Relaxed structures: W3CrB4

A uniaxial stress strained W3CrB4 along [100]. Positive strain is tensile. Indices refer to the conventional cell of the ordered crystal (Imm2). On the tetragonal axes of the simpler crystal in which Cr and W aren't told apart, [100] is of the type <100>. The atoms and the rest of the lattice relaxed, so that the only stress is the imposed one.

W3CrB4 (Imm2), relaxed in PBEsol (VASP):
{"group": "Imm2", "cell": {"a": 3.068, "b": 3.079, "c": 16.597}, "sites": [["B", "2a", 0, 0, 0.1519], ["B", "2a", 0, 0, 0.4562], ["B", "2b", 0, 0.5, 0.2124], ["B", "2b", 0, 0.5, 0.8919], ["Cr", "2b", 0, 0.5, 0.7469], ["W", "2a", 0, 0, 0], ["W", "2a", 0, 0, 0.6074], ["W", "2b", 0, 0.5, 0.3516]]}

W3CrB4 (Imm2), -1.5% uniaxial strain along [100], relaxed in r2SCAN (VASP):
{"group": "Imm2", "cell": {"a": 3.031, "b": 3.101, "c": 16.708}, "sites": [["B", "2a", 0, 0, 0.1521], ["B", "2a", 0, 0, 0.4558], ["B", "2b", 0, 0.5, 0.2123], ["B", "2b", 0, 0.5, 0.8923], ["Cr", "2b", 0, 0.5, 0.747], ["W", "2a", 0, 0, 0.6072], ["W", "2a", 0, 0, 0.9999], ["W", "2b", 0, 0.5, 0.3515]]}

W3CrB4 (Imm2), -1.5% uniaxial strain along [100], relaxed in PBEsol (VASP):
{"group": "Imm2", "cell": {"a": 3.022, "b": 3.092, "c": 16.669}, "sites": [["B", "2a", 0, 0, 0.1523], ["B", "2a", 0, 0, 0.4559], ["B", "2b", 0, 0.5, 0.2126], ["B", "2b", 0, 0.5, 0.892], ["Cr", "2b", 0, 0.5, 0.7469], ["W", "2a", 0, 0, 0.6073], ["W", "2a", 0, 0, 0.9999], ["W", "2b", 0, 0.5, 0.3514]]}

W3CrB4 (Imm2), -0.75% uniaxial strain along [100], relaxed in r2SCAN (VASP):
{"group": "Imm2", "cell": {"a": 3.054, "b": 3.096, "c": 16.672}, "sites": [["B", "2a", 0, 0, 0.152], ["B", "2a", 0, 0, 0.456], ["B", "2b", 0, 0.5, 0.2123], ["B", "2b", 0, 0.5, 0.8922], ["Cr", "2b", 0, 0.5, 0.747], ["W", "2a", 0, 0, 0.6073], ["W", "2a", 0, 0, 0.9999], ["W", "2b", 0, 0.5, 0.3516]]}

W3CrB4 (Imm2), -0.75% uniaxial strain along [100], relaxed in PBEsol (VASP):
{"group": "Imm2", "cell": {"a": 3.045, "b": 3.085, "c": 16.632}, "sites": [["B", "2a", 0, 0, 0.1521], ["B", "2a", 0, 0, 0.456], ["B", "2b", 0, 0.5, 0.2125], ["B", "2b", 0, 0.5, 0.892], ["Cr", "2b", 0, 0.5, 0.7469], ["W", "2a", 0, 0, 0.6073], ["W", "2a", 0, 0, 0], ["W", "2b", 0, 0.5, 0.3515]]}

W3CrB4 (Imm2), +0.75% uniaxial strain along [100], relaxed in r2SCAN (VASP):
{"group": "Imm2", "cell": {"a": 3.084, "b": 3.1, "c": 16.601}, "sites": [["B", "2a", 0, 0, 0.5437], ["B", "2a", 0, 0, 0.8484], ["B", "2b", 0, 0.5, 0.2878], ["B", "2b", 0, 0.5, 0.6079], ["Cr", "2b", 0, 0.5, 0.753], ["W", "2a", 0, 0, 0.0001], ["W", "2a", 0, 0, 0.3926], ["W", "2b", 0, 0.5, 0.1483]]}

W3CrB4 (Imm2), +0.75% uniaxial strain along [100], relaxed in PBEsol (VASP):
{"group": "Imm2", "cell": {"a": 3.073, "b": 3.091, "c": 16.562}, "sites": [["B", "2a", 0, 0, 0.5437], ["B", "2a", 0, 0, 0.8483], ["B", "2b", 0, 0.5, 0.2876], ["B", "2b", 0, 0.5, 0.6082], ["Cr", "2b", 0, 0.5, 0.7531], ["W", "2a", 0, 0, 0.3926], ["W", "2a", 0, 0, 0], ["W", "2b", 0, 0.5, 0.1484]]}

W3CrB4 (Imm2), +1.5% uniaxial strain along [100], relaxed in r2SCAN (VASP):
{"group": "Imm2", "cell": {"a": 3.078, "b": 3.123, "c": 16.565}, "sites": [["B", "2a", 0, 0, 0.5436], ["B", "2a", 0, 0, 0.8485], ["B", "2b", 0, 0.5, 0.2878], ["B", "2b", 0, 0.5, 0.608], ["Cr", "2b", 0, 0.5, 0.753], ["W", "2a", 0, 0, 0], ["W", "2a", 0, 0, 0.3925], ["W", "2b", 0, 0.5, 0.1482]]}

W3CrB4 (Imm2), +1.5% uniaxial strain along [100], relaxed in PBEsol (VASP):
{"group": "Imm2", "cell": {"a": 3.066, "b": 3.114, "c": 16.526}, "sites": [["B", "2a", 0, 0, 0.5435], ["B", "2a", 0, 0, 0.8484], ["B", "2b", 0, 0.5, 0.2877], ["B", "2b", 0, 0.5, 0.6082], ["Cr", "2b", 0, 0.5, 0.7532], ["W", "2a", 0, 0, 0.3925], ["W", "2a", 0, 0, 0.9999], ["W", "2b", 0, 0.5, 0.1484]]}

W3CrB4 (Imm2), +1.5% uniaxial strain along [100], other dimensions held, relaxed in r2SCAN (VASP):
{"group": "Imm2", "cell": {"a": 3.089, "b": 3.123, "c": 16.637}, "sites": [["B", "2a", 0, 0, 0.5437], ["B", "2a", 0, 0, 0.8485], ["B", "2b", 0, 0.5, 0.2879], ["B", "2b", 0, 0.5, 0.6079], ["Cr", "2b", 0, 0.5, 0.7531], ["W", "2a", 0, 0, 0.0001], ["W", "2a", 0, 0, 0.3926], ["W", "2b", 0, 0.5, 0.1481]]}

W3CrB4 (Imm2), +1.5% uniaxial strain along [100], other dimensions held, relaxed in PBEsol (VASP):
{"group": "Imm2", "cell": {"a": 3.079, "b": 3.114, "c": 16.597}, "sites": [["B", "2a", 0, 0, 0.5436], ["B", "2a", 0, 0, 0.8484], ["B", "2b", 0, 0.5, 0.2877], ["B", "2b", 0, 0.5, 0.6082], ["Cr", "2b", 0, 0.5, 0.7532], ["W", "2a", 0, 0, 0.3925], ["W", "2a", 0, 0, 0], ["W", "2b", 0, 0.5, 0.1483]]}
